Relaxed structures: RbLiTeCl6

Films of RbLiTeCl6 with (11-20) faces were cut to different thicknesses. Each has the bulk's composition, and bare surfaces. Indices refer to the conventional cell of the ordered crystal (P312). The in-plane lattice was held at the bulk's, and all atoms relaxed.

RbLiTeCl6 (P312), relaxed in HSE06:
{"group": "P312", "cell": {"a": 6.698, "c": 7.371}, "sites": [["Cl", "6l", 0.3737, 0.0056, 0.6978], ["Li", "1d", "1/3", "2/3", 0.5], ["Rb", "1a", 0, 0, 0], ["Te", "1f", "2/3", "1/3", 0.5]]}

The (11-20) surface of RbLiTeCl6 (P312), 6.6 Å film, relaxed in HSE06:
18
Lattice="7.3693 0 0 0 11.6029 0 0 0 18.7342" pbc="T T F"
Cl 5.761 3.332 6.667
Cl 5.307 7.871 6.945
Cl 5.957 11.26 7.193
Te 4.008 9.81 7.574
Li 4.776 1.872 7.926
Cl 2.802 0.404 8.182
Rb 7.004 5.435 8.445
Cl 2.035 8.363 8.36
Cl 2.686 3.865 8.941
Cl 4.683 9.667 9.794
Rb 0.365 11.237 10.289
Cl 5.334 2.562 10.374
Cl 4.567 6.205 10.552
Li 2.594 7.674 10.808
Te 3.361 4.009 11.16
Cl 1.412 5.458 11.541
Cl 2.063 2.07 11.789
Cl 1.609 9.133 12.067

The (11-20) surface of RbLiTeCl6 (P312), 6.6 Å film, relaxed in PBEsol:
18
Lattice="7.294 0 0 0 11.4261 0 0 0 18.7342" pbc="T T F"
Cl 5.821 3.259 6.684
Cl 5.213 7.687 7.043
Cl 5.891 11.113 7.278
Te 3.925 9.657 7.665
Li 4.733 1.866 7.942
Cl 2.712 0.433 8.187
Cl 1.918 8.238 8.41
Rb 6.992 5.342 8.48
Cl 2.736 3.822 8.811
Cl 4.558 9.535 9.923
Cl 5.376 2.525 10.324
Rb 0.302 11.055 10.254
Cl 4.582 6.146 10.547
Li 2.561 7.579 10.793
Te 3.369 3.944 11.069
Cl 1.403 5.4 11.456
Cl 2.081 1.974 11.691
Cl 1.473 8.972 12.05

The (11-20) surface of RbLiTeCl6 (P312), 6.6 Å film, relaxed in r2SCAN:
18
Lattice="7.3446 0 0 0 11.5165 0 0 0 18.7342" pbc="T T F"
Cl 5.787 3.305 6.612
Cl 5.221 7.743 7.12
Cl 5.912 11.159 7.242
Te 3.927 9.732 7.649
Li 4.77 1.869 7.887
Cl 2.721 0.448 8.14
Cl 1.909 8.311 8.439
Rb 7.041 5.343 8.482
Cl 2.802 3.915 8.828
Cl 4.543 9.673 9.906
Cl 5.436 2.553 10.295
Rb 0.303 11.102 10.252
Cl 4.623 6.206 10.594
Li 2.574 7.627 10.848
Te 3.418 3.973 11.085
Cl 1.433 5.401 11.492
Cl 2.124 1.985 11.614
Cl 1.558 9.063 12.123

The (11-20) surface of RbLiTeCl6 (P312), 9.9 Å film, relaxed in HSE06:
27
Lattice="7.3693 0 0 0 11.6029 0 0 0 22.0327" pbc="T T F"
Cl 1.78 10.223 5.087
Cl 3.678 3.161 6.019
Rb 6.709 3.321 6.681
Cl 2.55 7.508 6.986
Te 1.907 9.738 7.402
Cl 4.089 10.474 7.535
Li 3.008 2.363 7.944
Cl 1.189 0.731 7.965
Cl 1.787 4.064 9.337
Cl 4.883 2.334 9.541
Cl 4.823 5.994 9.772
Cl 2.037 9.283 10.045
Rb 0 0.405 11.016
Te 3.685 4.185 11.016
Li 3.685 7.857 11.016
Cl 5.332 9.283 11.988
Cl 2.546 5.994 12.26
Cl 2.486 2.334 12.492
Cl 5.582 4.064 12.696
Cl 6.18 0.731 14.068
Li 4.361 2.363 14.089
Cl 3.281 10.474 14.498
Te 5.462 9.738 14.631
Cl 4.82 7.508 15.047
Rb 0.66 3.321 15.352
Cl 3.691 3.161 16.014
Cl 5.589 10.223 16.946

The (11-20) surface of RbLiTeCl6 (P312), 9.9 Å film, relaxed in PBEsol:
27
Lattice="7.294 0 0 0 11.4261 0 0 0 22.0327" pbc="T T F"
Cl 1.7 9.994 5.117
Cl 3.533 3.302 6.163
Rb 6.521 3.401 6.836
Cl 2.64 7.358 7.104
Te 1.884 9.583 7.458
Cl 4.04 10.46 7.56
Cl 1.014 0.698 7.946
Li 2.867 2.265 7.969
Cl 4.771 2.193 9.527
Cl 1.647 3.858 9.455
Cl 4.745 5.869 9.718
Cl 2.01 9.2 10.097
Rb 0 0.441 11.016
Te 3.647 4.038 11.016
Li 3.647 7.697 11.016
Cl 5.284 9.2 11.935
Cl 2.549 5.869 12.314
Cl 2.523 2.193 12.506
Cl 5.647 3.858 12.578
Cl 6.28 0.698 14.087
Li 4.427 2.265 14.063
Cl 3.254 10.46 14.472
Te 5.41 9.583 14.574
Cl 4.654 7.358 14.929
Rb 0.773 3.401 15.197
Cl 3.761 3.302 15.87
Cl 5.594 9.994 16.916

The (11-20) surface of RbLiTeCl6 (P312), 9.9 Å film, relaxed in r2SCAN:
27
Lattice="7.3446 0 0 0 11.5165 0 0 0 22.0327" pbc="T T F"
Cl 1.794 10.062 5.109
Cl 3.481 3.442 6.172
Rb 6.557 3.501 6.844
Cl 2.578 7.386 7.094
Te 1.88 9.624 7.449
Cl 4.049 10.437 7.615
Cl 1.049 0.708 7.916
Li 2.844 2.327 7.95
Cl 4.766 2.197 9.492
Cl 1.616 3.896 9.508
Cl 4.737 5.891 9.683
Cl 1.984 9.223 10.114
Rb 0 0.491 11.016
Te 3.672 4.064 11.016
Li 3.672 7.77 11.016
Cl 5.36 9.223 11.919
Cl 2.608 5.891 12.35
Cl 2.579 2.197 12.54
Cl 5.728 3.896 12.525
Cl 6.296 0.708 14.117
Li 4.5 2.327 14.083
Cl 3.295 10.437 14.418
Te 5.465 9.624 14.584
Cl 4.766 7.386 14.939
Rb 0.787 3.501 15.189
Cl 3.863 3.442 15.861
Cl 5.551 10.062 16.924
